Crystal record: Hf2VTiN4 (Cmmm)

This crystal was modelled from Hf2ZrTiN4 (Cmmm; itself made from HfTiN2 by substitution) by replacing Zr by V.

GPAW relaxed the cell in PBEsol, with GPAW's PBE PAW data sets, plane waves to 850 eV, Gaussian smearing of 0.1 eV. A copy was also relaxed with the machine-learned potential PET-OMat-S and PBE (VASP).

Computing times, on virtual CPUs of a shared server
Method | k-points | One run
PBEsol (GPAW) | 8×8×12 | 9.7 min on 8 CPUs
PBE (VASP) | 8×8×12 | not given
PET-OMat-S | n/a | under 1 s on 1 CPU
One run is the wall time to compute the 8-atom cell from scratch, at fixed geometry with those k-points, plus any analysis of its bands, orbitals and charges, which differs between methods.

A machine-learned potential finds that this structure, once disturbed, distorts and gains at least 5 meV per atom. The density of states is a broadened average over interpolated bands, and can be 20% or more from the value at the Fermi level itself. The spins were started parallel, and another order may lie lower.

The crystal is orthorhombic (Cmmm). Its primitive cell in extended XYZ format, in Å:
8
Lattice="0 -4.3597 -3.0856 0 4.3597 -3.0856 3.0971 0 0" pbc="T T T"
N 0 0 -4.619
N 1.549 -2.168 -3.086
N 0 0 -1.552
N 1.549 2.168 -3.086
Ti 1.549 0 -3.086
V 1.549 0 0
Hf 0 2.18 -1.543
Hf 0 -2.18 -1.543

Property | PBEsol | PET-OMat-S | PBE
Formation energy (eV/atom) | −1.653 | −1.577 | −1.534
Spin moment per atom (μB) | 0.12 | n/a | 0.13
Volume per atom (Å³) | 10.42 | 10.65 | 10.68
Bulk modulus (GPa) | n/a | 246 | n/a
Density of states at E_F (states/eV per atom) | 0.41 | n/a | 0.41

It has no band gap in PBEsol, and the states at the Fermi level are mainly V d and Ti d.

At 0 K, PET-OMat-S finds it unstable, with imaginary vibration at the zone centre (down to 126i cm⁻¹).